Computed properties of Li2PbS2Se (Cmc21)

Li2PbS2Se was derived from Cu2SnS2Se (Cmc21) by replacing Cu by Li, then replacing Sn by Pb.

The geometry is from HSE06 (VASP, 520 eV cutoff) under symmetry constraints. Values from r2SCAN (VASP), the machine-learned potential PET-OMAD-S and LAK (VASP) follow a separate relaxation.

Computing times, on virtual CPUs of a shared Intel Xeon server
Method | k-points | One run
HSE06 (VASP) | 3×3×3 | 4.8 min on 8 CPUs
r2SCAN (VASP) | 4×4×4 | 6.1 min on 1 CPU
LAK (VASP) | 4×4×4 | 3.8 min on 1 CPU
TM (VASP) | 4×4×4 | 7 min on 1 CPU
MN12-SX (VASP) | 2×2×2 | 10 min on 2 CPUs
PET-OMAD-S | n/a | under 1 s on 1 CPU
One run is the wall time to compute the 12-atom cell from scratch, at fixed geometry with those k-points, plus any analysis of its bands, orbitals and charges, which differs between methods. Semilocal runs correct the energies, forces and stresses of HSE06 (VASP) for a coarse k-mesh, and a single run's time leaves them out.

Spin-orbit coupling is left out of the properties listed below, though the crystal holds Pb. The formation energy's elemental references include the S8 molecule. The HSE06 k-mesh is coarse, which can put its gap about 0.05 eV off.

Property | HSE06 | r2SCAN | PET-OMAD-S | LAK
Band gap (eV) | 2.21 | 1.46 | n/a | 1.44
Formation energy (eV/atom) | −0.788 | −0.867 | −0.699 | −0.873
Volume per atom (Å³) | 24.19 | 24.19 | 23.65 | 24.85
Bulk modulus (GPa) | n/a | n/a | 29 | n/a
Harmonic-mean electron mass (m_e) | n/a | 0.786 | n/a | 0.839
Harmonic-mean hole mass (m_e) | 0.75 | 0.73 | n/a | 0.77

In HSE06 the valence edge is mainly S p.

At 0 K, PET-OMAD-S finds no imaginary vibration in a supercell of 24 atoms.

The crystal is orthorhombic (Cmc21). Its primitive cell in extended XYZ format, in Å:
12
Lattice="6.148 -3.5272 0 6.148 3.5272 0 0 0 6.6941" pbc="T T T"
S 2.091 1.158 2.418
S 10.205 -1.158 5.765
S 10.205 1.158 2.418
S 2.091 -1.158 5.765
Li 2.214 1.091 6.687
Li 10.082 -1.091 3.34
Li 10.082 1.091 6.687
Li 2.214 -1.091 3.34
Se 6.148 -1.253 5.811
Se 6.148 1.253 2.464
Pb 6.148 -1.334 3.117
Pb 6.148 1.334 6.464

Li has 3 S at 2.42 to 2.43 and 1 Se at 2.66 Å; Pb has 2 S at 2.44 and 2 Se at 2.67 to 2.69 Å.